Crystal record: MnPd2Pt (P4/mmm)

MnPd2Pt was built from VPt3 (Pm-3m) by replacing 66.7% of the Pt by Pd in an ordered pattern, then replacing V by Mn.

Method
Structure relaxed by r2SCAN in our DFT code. Relaxed separately: the hybrid HSE06 (our DFT code), PBEsol (our DFT code) and the machine-learned potential MACE-MPA-0.

Computing times, on virtual CPUs of a shared AMD EPYC server
Method | k-points | One run
r2SCAN (our DFT code) | 10×10×9 | 74 s on 1 CPU
r2SCAN (VASP) | 10×10×9 | not given
PBEsol (our DFT code) | 10×10×9 | 41 s on 1 CPU
r2SCAN+SOC (VASP) | 10×10×9 | not given
revTPSS (VASP) | 10×10×9 | not given
MS-B86bl (VASP) | 10×10×9 | not given
HISS (our DFT code) | 8×8×7 | 50 s on 6 CPUs
HSE06 (our DFT code) | 8×8×7 | 57 s on 6 CPUs
MACE-MPA-0 | n/a | under 1 s on 1 CPU
PBEsol+DMFT (w2dynamics) | 16×16×16 | not given
One run is the wall time to compute the 4-atom cell from scratch, at fixed geometry with those k-points, plus any analysis of its bands, orbitals and charges, which differs between methods. DMFT's k-points and times are for primitive cells, which can have fewer atoms, and one run covers its bands and all the iterations of its loop.

r2SCAN tends to overstate a metal's moments. The formation energy's elemental references include antiferromagnetic fcc Mn. HSE06 tends to make a metal's bands too wide and its moments too large, so a GGA is often nearer to measurement. The density of states is a broadened average over interpolated bands, and can be 20% or more from the value at the Fermi level itself. Bulk MnPd2Pt was computed with parallel spins. At its relaxed geometry under PBEsol, the lower of two antiparallel starts ends about 50 meV per magnetic atom higher, and no other order was tried.

Structure
The crystal is tetragonal, P4/mmm (No. 123), with a = 3.905 Å, c = 3.899 Å. Its sites are Mn 1a (0, 0, 0); Pd 2e (0, 1/2, 1/2); Pt 1c (1/2, 1/2, 0).

Properties
Property | r2SCAN | HSE06 | PBEsol | MACE-MPA-0
Formation energy (eV/atom) | −0.427 | −0.542 | −0.231 | −0.303
Spin moment per atom (μB) | 1.19 | 1.35 | 1.05 | n/a
Volume per atom (Å³) | 14.86 | 15.07 | 14.31 | 15.29
Bulk modulus (GPa) | n/a | 169 | 203 | 166
Density of states at E_F (states/eV per atom) | 0.80 | 0.46 | 1.03 | n/a
Shear modulus (GPa) | n/a | 67 | 82 | 65
Debye temperature from elasticity (K) | n/a | 310 | 339 | 306

It has no band gap in r2SCAN, and the states at the Fermi level are mainly Pd d and Pt d. It has none in HISS or HSE06 either. Dynamical mean-field theory (PBEsol+DMFT in w2dynamics; U = 6 eV and J = 0.76 eV on Mn d; U = 5.1 eV and J = 0.7 eV on Pd d) describes the paramagnet at 600 K. Such results depend on U and J. The paramagnet is a metal whose carriers scatter off the localised d electrons of Mn, so no mass enhancement is given. It has unscreened d moments of up to 4.0 μB.

Stability
At 0 K, r2SCAN finds no imaginary vibration at the zone centre.